Relaxed structures: ZnSiO3

In ZnSiO3, one Si atom in 8 was replaced by Cu or Te. All runs used one cell of 40 atoms, in which the atoms and the lattice relaxed.

Cu substituting for Si in ZnSiO3 (Ibam), 1 in 8, spin-polarized, relaxed in PBEsol:
40
Lattice="-2.9805 -5.0511 -4.6617 5.4569 -4.964 -0.4197 0.3927 -4.8964 9.5368" pbc="T T T"
Zn 1.811 -7.659 -3.861
Si -0.742 -5.888 -3.49
O 0.158 -7.15 -3.033
O 2.217 -8.588 -2.2
O -1.06 -5.041 -2.131
Si 3.562 -9.12 -1.461
Zn 0.611 -7.932 -1.323
O -0.954 -8.756 -0.503
O -0.857 -3.02 -0.538
O 2.304 -4.81 -0.312
O 3.075 -9.856 -0.079
O 0.915 -6.991 0.346
O 0.832 -1.304 0.516
Si 1.938 -5.841 0.88
Si 2.188 -10.715 0.997
Zn -0.674 -7.778 1.151
Zn -0.597 -2.393 1.275
O 3.135 -11.966 1.415
O 3.281 -6.457 1.557
O 1.142 -4.979 1.996
O 1.765 -9.927 2.378
O -0.371 -8.495 2.938
O -0.379 -3.212 3.046
Zn 3.558 -7.222 3.317
Si 0.719 -4.361 3.432
Si 0.984 -9.131 3.589
Zn -1.92 -7.556 3.641
O 1.974 -13.491 3.952
O 2.031 -8.035 4.169
O 0.15 -5.637 4.29
O 3.366 -11.361 4.733
O 0.502 -10.005 4.886
O 3.8 -6.133 4.916
Zn 2.182 -6.861 5.717
Cu -0.671 -5.615 5.911
O 0.91 -5.809 6.727
O 3.835 -10.297 6.995
O 2.586 -7.86 7.398
Si 3.555 -9.044 8.006
Zn 1.065 -6.969 8.285

Te substituting for Si in ZnSiO3 (Ibam), 1 in 8, relaxed in PBEsol:
40
Lattice="-2.8226 -5.2745 -4.634 5.4041 -5.2732 -0.4738 0.2606 -5.2481 9.6968" pbc="T T T"
Zn 1.919 -7.89 -3.825
Si -0.772 -6.116 -3.579
O 0.425 -7.015 -2.958
O -1.404 -5.264 -2.325
O 2.138 -8.838 -2.148
Si 3.359 -9.71 -1.531
Zn 0.63 -7.974 -1.281
O -0.873 -8.879 -0.404
O -0.826 -3.56 -0.442
O 2.713 -10.517 -0.248
O 2.617 -5.032 -0.083
O 0.877 -7.012 0.4
O 0.837 -1.733 0.455
Si 2.071 -11.355 1.009
Si 2.073 -6.086 1.002
Zn -0.62 -7.898 1.257
Zn -0.632 -2.695 1.285
O 3.282 -12.259 1.604
O 3.269 -7.008 1.607
O 1.505 -5.085 2.124
O 1.427 -10.543 2.291
O -0.446 -8.843 2.957
O -0.448 -3.598 3.016
Zn 3.466 -7.892 3.322
Si 0.831 -4.516 3.461
Si 0.779 -9.724 3.569
Zn -1.865 -7.815 3.81
O 2.006 -14.024 4.126
O 1.997 -8.839 4.191
O 0.394 -5.84 4.316
O 0.14 -10.555 4.838
O 3.607 -12.105 5.011
O 3.69 -6.971 5.015
Zn 2.148 -7.807 5.837
Te -0.512 -5.58 6.11
O 0.757 -6.827 6.776
O 3.99 -10.972 7.421
O 2.423 -8.742 7.54
Si 3.551 -9.662 8.293
Zn 0.913 -7.859 8.436
